Crystal record: Hf3Zr3Zn2O2 (Cm)

This crystal was built from Zr3ZnO (Cmcm) by replacing 50% of the Zr by Hf in an ordered pattern.

The DFT code relaxed the cell in r2SCAN, with the DFT code's soft PAW datasets, plane waves to 500 eV, Gaussian smearing of 0.1 eV. A copy was also relaxed with the hybrid HSE06, PBEsol and the machine-learned potential MACE-MPA-0.

Computing times, on virtual CPUs of a shared AMD EPYC server
Method | k-points | One run
r2SCAN | 10×10×4 | 5.6 min on 1 CPU
PBEsol | 10×10×4 | 4.3 min on 1 CPU
r2SCAN (second run) | 10×10×4 | 2 min on 2 CPUs
HSE06 | 10×10×4 | 2.4 min on 12 CPUs
MACE-MPA-0 | n/a | under 1 s on 1 CPU
One run is the wall time to compute the 10-atom cell from scratch, at fixed geometry with those k-points, plus any analysis of its bands, orbitals and charges, which differs between methods.

HSE06 tends to make a metal's bands too wide and its moments too large, so a GGA is often nearer to measurement. The density of states is a broadened average over interpolated bands, and can be 20% or more from the value at the Fermi level itself.

Property | r2SCAN | HSE06 | PBEsol | MACE-MPA-0
Formation energy (eV/atom) | −1.283 | −1.205 | −1.240 | −1.217
Volume per atom (Å³) | 16.55 | 16.63 | 16.17 | 16.72
Bulk modulus (GPa) | 152 | n/a | 152 | 156
Density of states within 0.4 eV of E_F (states/eV per atom) | 0.59 | 0.44 | 0.66 | n/a
Shear modulus (GPa) | 88 | n/a | 82 | 65
Debye temperature from elasticity (K) | 390 | n/a | 375 | 339

It has no band gap in r2SCAN, and the states at the Fermi level are mainly Zr d and Hf d. It has none in HSE06 either.

At 0 K, PBEsol finds no imaginary vibration at the zone centre.

{"space_group": "Cm (No. 8)", "abc_angstrom": [11.097, 3.38, 8.825], "angles": [90, 90.05, 90], "sites": [["O", "2a", 0.9959, 0, 0.9982], ["O", "2a", 0.0012, 0, 0.4999], ["Zn", "2a", 0.7522, 0, 0.7485], ["Zn", "2a", 0.2496, 0, 0.2517], ["Zr", "2a", 0.0515, 0, 0.7503], ["Zr", "2a", 0.9488, 0, 0.2504], ["Hf", "2a", 0.3675, 0, 0.9555], ["Zr", "2a", 0.6311, 0, 0.0449], ["Hf", "2a", 0.6331, 0, 0.4567], ["Hf", "2a", 0.369, 0, 0.5438]]}